Relaxed structures: Ga2NAs

In Ga2NAs, one N atom in 6 (site 3 of 3) was replaced by C, O or P. All runs used one cell of 24 atoms, in which the atoms and the lattice relaxed.

Ga2NAs (Pm), relaxed in r2SCAN:
{"group": "Pm", "cell": {"a": 6.256, "b": 3.587, "c": 8.862, "beta": 90.19}, "sites": [["As", "1a", 0.3265, 0, 0.4032], ["As", "1b", 0.5017, 0.5, 0.7637], ["As", "1b", 0.8443, 0.5, 0.4238], ["Ga", "1a", 0.0009, 0, 0.9982], ["Ga", "1a", 0.2883, 0, 0.6791], ["Ga", "1a", 0.6735, 0, 0.3049], ["Ga", "1b", 0.1575, 0.5, 0.2813], ["Ga", "1b", 0.503, 0.5, 0.0297], ["Ga", "1b", 0.8738, 0.5, 0.6974], ["N", "1a", 0.0007, 0, 0.771], ["N", "1a", 0.6729, 0, 0.0844], ["N", "1b", 0.1568, 0.5, 0.0633]]}

Ga2NAs (Pm), relaxed in PBEsol:
{"group": "Pm", "cell": {"a": 6.228, "b": 3.577, "c": 8.886, "beta": 90.21}, "sites": [["As", "1a", 0.3263, 0, 0.4042], ["As", "1b", 0.5016, 0.5, 0.7637], ["As", "1b", 0.8451, 0.5, 0.4254], ["Ga", "1a", 0, 0, 0.9985], ["Ga", "1a", 0.2868, 0, 0.6794], ["Ga", "1a", 0.6747, 0, 0.3031], ["Ga", "1b", 0.1576, 0.5, 0.2791], ["Ga", "1b", 0.5026, 0.5, 0.0301], ["Ga", "1b", 0.8751, 0.5, 0.699], ["N", "1a", 0.6736, 0, 0.0836], ["N", "1a", 0.9996, 0, 0.7719], ["N", "1b", 0.1571, 0.5, 0.0621]]}

C substituting for N (site 3 of 3) in Ga2NAs (Pm), 1 in 6, relaxed in r2SCAN:
24
Lattice="0 -7.0933 0 6.2268 -3.5467 0.026 0.0372 3.5467 8.9961" pbc="T T T"
Ga 3.173 -5.32 0.285
Ga 3.095 -1.773 0.273
N 5.251 -8.867 0.589
C 5.24 -5.32 0.596
N 2.08 -7.096 0.763
N 2.08 -3.544 0.763
Ga 5.262 -8.867 2.51
Ga 5.278 -5.32 2.533
Ga 2.057 -7.099 2.692
Ga 2.057 -3.54 2.692
As 4.212 -7.095 3.702
As 4.212 -3.545 3.702
As 0.982 -5.32 3.814
As 0.984 -1.773 3.838
Ga 4.444 -7.112 6.153
Ga 4.444 -3.528 6.153
Ga 0.805 -1.773 6.276
Ga 0.807 1.773 6.288
N 6.245 -7.083 6.942
As 3.121 -5.32 6.9
N 6.245 -3.557 6.942
As 3.089 -1.773 6.917
Ga 6.211 -3.514 9
Ga 6.211 -0.033 9

C substituting for N (site 3 of 3) in Ga2NAs (Pm), 1 in 6, relaxed in PBEsol:
24
Lattice="0 -7.0723 0 6.1993 -3.5362 0.0245 0.0349 3.5362 9.01" pbc="T T T"
Ga 3.155 -5.304 0.288
Ga 3.087 -1.768 0.272
N 5.226 -8.84 0.58
C 5.217 -5.304 0.587
N 2.057 -7.071 0.754
N 2.057 -3.537 0.754
Ga 5.234 -8.84 2.5
Ga 5.257 -5.304 2.521
Ga 2.038 -7.078 2.687
Ga 2.038 -3.531 2.687
As 4.192 -7.071 3.71
As 4.192 -3.537 3.71
As 0.967 -5.304 3.834
As 0.973 -1.768 3.858
Ga 4.434 -7.094 6.159
Ga 4.434 -3.515 6.159
Ga 0.794 -1.768 6.295
Ga 0.798 1.768 6.308
As 3.11 -5.304 6.907
As 3.075 -1.768 6.929
N 6.225 -7.062 6.961
N 6.225 -3.546 6.961
Ga 6.194 -3.503 9.017
Ga 6.194 -0.033 9.017

O substituting for N (site 3 of 3) in Ga2NAs (Pm), 1 in 6, relaxed in r2SCAN:
24
Lattice="0 -6.9895 0 6.6488 -3.4947 -0.1509 -0.2145 3.4947 8.6852" pbc="T T T"
Ga 2.758 -1.747 0.169
O 6.3 -5.242 0.306
N 6.014 -8.737 0.395
Ga 3.095 -5.242 0.415
N 2.047 -7.015 0.747
N 2.047 -3.469 0.747
Ga 5.074 -5.242 1.863
Ga 5.6 -8.737 2.239
Ga 2.063 -3.38 2.718
Ga 2.063 -0.115 2.718
As 4.347 -7.032 3.433
As 4.347 -3.452 3.433
As 0.534 -1.747 3.509
As 0.939 -5.242 3.656
Ga 4.655 -7.051 5.888
Ga 4.655 -3.433 5.888
Ga 0.719 -1.747 5.929
Ga 0.749 1.747 6.035
As 3.226 -5.242 6.599
N -0.106 -3.499 6.671
As 3.124 -1.747 6.683
N -0.106 0.004 6.671
Ga -0.008 -3.413 8.658
Ga -0.008 -0.082 8.658

O substituting for N (site 3 of 3) in Ga2NAs (Pm), 1 in 6, relaxed in PBEsol:
24
Lattice="0 -6.9248 0 6.6615 -3.4624 -0.1724 -0.2427 3.4624 8.6957" pbc="T T T"
Ga 2.809 -1.731 0.168
O 6.299 -5.194 0.279
N 6.004 -8.656 0.364
Ga 3.085 -5.194 0.409
N 2.054 -6.947 0.748
N 2.054 -3.44 0.748
Ga 5.063 -5.194 1.826
Ga 5.581 -8.656 2.209
Ga 2.06 -3.332 2.721
Ga 2.06 -0.13 2.721
As 4.346 -6.954 3.434
As 4.346 -3.433 3.434
As 0.476 -1.731 3.506
As 0.91 -5.194 3.658
Ga 4.667 -6.997 5.877
Ga 4.667 -3.39 5.877
Ga 0.698 -1.731 5.93
Ga 0.738 1.731 6.043
As 3.213 -5.194 6.586
N -0.114 -3.465 6.684
As 3.098 -1.731 6.685
N -0.114 0.003 6.684
Ga -0.027 -3.383 8.669
Ga -0.027 -0.08 8.669

P substituting for N (site 3 of 3) in Ga2NAs (Pm), 1 in 6, relaxed in r2SCAN:
24
Lattice="0 -7.2661 0 6.4881 -3.633 -0.0004 -0.0002 3.633 8.9139" pbc="T T T"
Ga 3.024 -5.45 0.231
Ga 2.796 -1.817 0.216
N 5.818 -9.083 0.555
P 5.414 -5.45 0.57
N 2.067 -7.268 0.761
N 2.067 -3.631 0.761
Ga 5.516 -9.083 2.442
Ga 2.125 -7.256 2.743
Ga 2.125 -3.643 2.743
Ga 5.392 -5.45 2.834
As 4.336 -7.363 3.643
As 4.336 -3.536 3.643
As 1.005 -5.45 3.75
As 1.027 -1.817 3.735
Ga 4.654 -7.31 6.118
Ga 4.654 -3.589 6.118
Ga 0.855 -1.817 6.114
Ga 0.878 1.817 6.185
As 3.294 -5.45 6.812
N 0.048 -3.607 6.804
As 3.188 -1.817 6.796
N 0.048 -0.026 6.804
Ga 0.106 -3.464 8.837
Ga 0.106 -0.169 8.837

P substituting for N (site 3 of 3) in Ga2NAs (Pm), 1 in 6, relaxed in PBEsol (doubtful: this method may have relaxed the cell to another structure than the given one):
24
Lattice="0 -7.2798 0 6.3356 -3.6399 0.0119 0.0166 3.6399 8.9755" pbc="T T T"
Ga 2.943 -5.46 0.25
Ga 3.12 -1.82 0.261
N 5.433 -9.1 0.552
P 5.304 -5.46 0.583
N 2.038 -7.234 0.744
N 2.038 -3.686 0.744
Ga 5.344 -9.1 2.489
Ga 2.051 -7.26 2.705
Ga 2.051 -3.659 2.705
Ga 5.269 -5.46 2.845
As 4.225 -7.366 3.699
As 4.225 -3.554 3.699
As 0.977 -5.46 3.797
As 1.041 -1.82 3.778
Ga 4.545 -7.307 6.164
Ga 4.545 -3.613 6.164
Ga 0.852 -1.82 6.17
Ga 0.83 1.82 6.263
As 3.197 -5.46 6.85
N 0.06 -3.598 6.864
As 3.15 -1.82 6.867
N 0.06 -0.041 6.864
Ga 0.122 -3.471 8.898
Ga 0.122 -0.169 8.898
